Relaxed structures: La7RuPdTe2

One point defect at a time was put into La7RuPdTe2: La vacancy (site 1 of 7); Ru-on-La antisite (site 1 of 7); La vacancy (site 7 of 7). The perfect cell has 33 atoms. Its lattice was held, and the atoms relaxed.

A neutral La vacancy (site 1 of 7) in La7RuPdTe2 (Cm), 33-atom cell, relaxed in LDA:
32
Lattice="5.2551 0 -8.2567 4.3009 6.0065 8.3516 4.3009 -6.0065 8.3516" pbc="T T T"
Te 3.511 -0.003 -5.505
La 7.722 -0.04 -2.409
La 4.047 0.132 -2.238
Ru 6.027 2.002 -2.116
Ru 6.063 -1.925 -1.378
La 3.184 -2.152 0.519
La 6.242 -4.004 0.819
La 6.202 -0.079 0.751
La 6.202 4.084 0.751
Pd 2.851 -0.1 2.586
Te 7.812 -1.999 2.847
Te 7.751 2.002 2.764
La 10.368 -4.004 3.193
La 10.26 0.037 3.394
La 10.26 3.968 3.394
La 4.671 2.002 3.658
La 4.731 -2.017 3.839
La 12.023 -1.962 5.943
La 8.357 2.002 6.014
La 8.348 -2.134 6.114
Te 5.75 0.027 6.13
La 11.919 2.002 6.077
Te 5.75 3.978 6.13
Te 5.659 -4.004 6.26
Ru 10.364 -0.077 6.974
La 4.3 -1.949 8.349
La 4.327 2.002 8.319
La 4.3 5.954 8.349
La 7.484 0.15 8.87
Pd 7.152 -1.902 10.938
Pd 7.132 2.002 11.053
La 9.032 0.015 12.191

A neutral Ru-on-La antisite (site 1 of 7) in La7RuPdTe2 (Cm), 33-atom cell, relaxed in LDA:
33
Lattice="5.2551 0 -8.2567 4.3009 6.0065 8.3516 4.3009 -6.0065 8.3516" pbc="T T T"
La 5.261 0.002 -8.231
Te 3.483 0.006 -5.413
La 7.598 -0.178 -2.394
La 3.973 0.086 -2.08
Ru 6.293 1.94 -1.605
Ru 5.735 -1.951 -1.16
La 9.454 1.955 0.002
Ru 4.128 2.563 0.577
La 6.236 -4.049 0.807
La 6.144 0.051 0.82
La 6.111 3.938 0.782
Pd 3.026 0.199 1.955
Te 7.816 2.047 2.783
Te 7.794 -2.062 2.876
La 10.316 4.07 3.246
La 10.357 -4.067 3.332
La 10.167 -0.009 3.496
La 4.653 1.987 3.54
La 4.693 -1.982 3.788
La 11.94 -1.985 5.999
La 8.282 1.963 5.997
La 11.87 2.107 6.031
Te 5.663 -0.021 6.15
Te 5.663 3.961 6.138
Te 5.578 -4.035 6.153
La 8.27 -2.188 6.355
Ru 10.239 0.081 6.559
La 4.441 -2.061 8.447
La 7.411 3.851 8.862
La 7.36 0.014 8.959
Pd 7.033 -2.034 10.918
Pd 7.075 1.978 11.117
La 8.967 -0.039 12.165

A neutral La vacancy (site 7 of 7) in La7RuPdTe2 (Cm), 33-atom cell, relaxed in LDA:
32
Lattice="5.2551 0 -8.2567 4.3009 6.0065 8.3516 4.3009 -6.0065 8.3516" pbc="T T T"
La 4.022 0 -2.356
La 7.68 0 -2.356
Ru 5.99 -2.096 -1.9
Ru 5.99 2.096 -1.9
La 3.162 -1.941 0.569
La 3.162 1.941 0.569
La 6.197 -4.014 0.744
La 6.208 0 0.699
La 6.197 4.014 0.744
Pd 2.783 0 2.735
Te 7.83 -1.917 2.753
Te 7.83 1.917 2.753
La 10.244 -3.957 3.374
La 10.244 3.957 3.374
La 4.824 -1.946 3.802
La 4.824 1.946 3.802
La 11.961 -1.864 5.87
La 11.961 1.864 5.87
La 8.359 -1.969 5.988
La 8.359 1.969 5.988
Te 5.716 -3.973 6.178
Te 5.732 0 6.229
Te 5.716 3.973 6.178
Ru 10.335 0 7.363
La 4.326 -2.014 8.351
La 13.814 0 8.368
La 4.326 2.014 8.351
La 7.26 0 9.086
Pd 7.322 -2.094 11.028
Pd 7.322 2.094 11.028
Te 12.103 0 11.122
La 9.092 0 12.18
